Relaxed structures: CuBiO2

Hydrostatic pressure was applied to CuBiO2. The atoms and the lattice relaxed at each pressure.

CuBiO2 (P3m1), at 4 GPa, relaxed in PBE (VASP):
{"group": "P3m1", "cell": {"a": 3.934, "c": 4.749}, "sites": [["Bi", "1c", "2/3", "1/3", 0.9475], ["Cu", "1a", 0, 0, 0.4749], ["O", "1a", 0, 0, 0.9277], ["O", "1c", "2/3", "1/3", 0.4]]}

CuBiO2 (P3m1), at 8 GPa, relaxed in PBE (VASP):
{"group": "P3m1", "cell": {"a": 3.889, "c": 4.671}, "sites": [["Bi", "1c", "2/3", "1/3", 0.936], ["Cu", "1a", 0, 0, 0.4054], ["O", "1a", 0, 0, 0.9355], ["O", "1c", "2/3", "1/3", 0.4733]]}

CuBiO2 (P3m1), at 16 GPa, relaxed in PBE (VASP) (doubtful):
{"group": "P3m1", "cell": {"a": 3.754, "c": 4.631}, "sites": [["Bi", "1c", "2/3", "1/3", 0.9099], ["Cu", "1a", 0, 0, 0.4595], ["O", "1a", 0, 0, 0.9934], ["O", "1c", "2/3", "1/3", 0.3873]]}
